Relaxed structures: Ba2BiTaO6

Biaxial strain was applied to Ba2BiTaO6 in the (0001) plane. Positive strain is tensile. The atoms and the rest of the lattice relaxed, so that the only stress is the imposed one.

Ba2BiTaO6 (R-3), relaxed in PBE (VASP):
{"group": "R-3", "cell": {"a": 6.154, "c": 14.865}, "sites": [["Ba", "6c", 0, 0, 0.2514], ["Bi", "3a", 0, 0, 0], ["O", "18f", 0.0302, 0.4619, 0.2445], ["Ta", "3b", 0, 0, 0.5]]}

Ba2BiTaO6 (R-3), -2% biaxial strain in the (0001) plane, relaxed in PBE (VASP):
{"group": "R-3", "cell": {"a": 6.031, "c": 15.198}, "sites": [["Ba", "6c", 0, 0, 0.2485], ["Bi", "3a", 0, 0, 0], ["O", "18f", 0.0252, 0.4629, 0.2427], ["Ta", "3b", 0, 0, 0.5]]}

Ba2BiTaO6 (R-3), -1% biaxial strain in the (0001) plane, relaxed in PBE (VASP):
{"group": "R-3", "cell": {"a": 6.093, "c": 15.019}, "sites": [["Ba", "6c", 0, 0, 0.2502], ["Bi", "3a", 0, 0, 0], ["O", "18f", 0.0278, 0.4621, 0.2437], ["Ta", "3b", 0, 0, 0.5]]}

Ba2BiTaO6 (R-3), +1% biaxial strain in the (0001) plane, relaxed in PBE (VASP):
{"group": "R-3", "cell": {"a": 6.216, "c": 14.731}, "sites": [["Ba", "6c", 0, 0, 0.2523], ["Bi", "3a", 0, 0, 0], ["O", "18f", 0.0322, 0.4623, 0.2452], ["Ta", "3b", 0, 0, 0.5]]}

Ba2BiTaO6 (R-3), +2% biaxial strain in the (0001) plane, relaxed in PBE (VASP):
{"group": "R-3", "cell": {"a": 6.277, "c": 14.612}, "sites": [["Ba", "6c", 0, 0, 0.2531], ["Bi", "3a", 0, 0, 0], ["O", "18f", 0.0341, 0.4632, 0.2458], ["Ta", "3b", 0, 0, 0.5]]}

Ba2BiTaO6 (R-3), +2% biaxial strain in the (0001) plane, other dimensions held, relaxed in PBE (VASP):
{"group": "R-3", "cell": {"a": 6.277, "c": 14.865}, "sites": [["Ba", "6c", 0, 0, 0.2531], ["Bi", "3a", 0, 0, 0], ["O", "18f", 0.0334, 0.4651, 0.2451], ["Ta", "3b", 0, 0, 0.5]]}
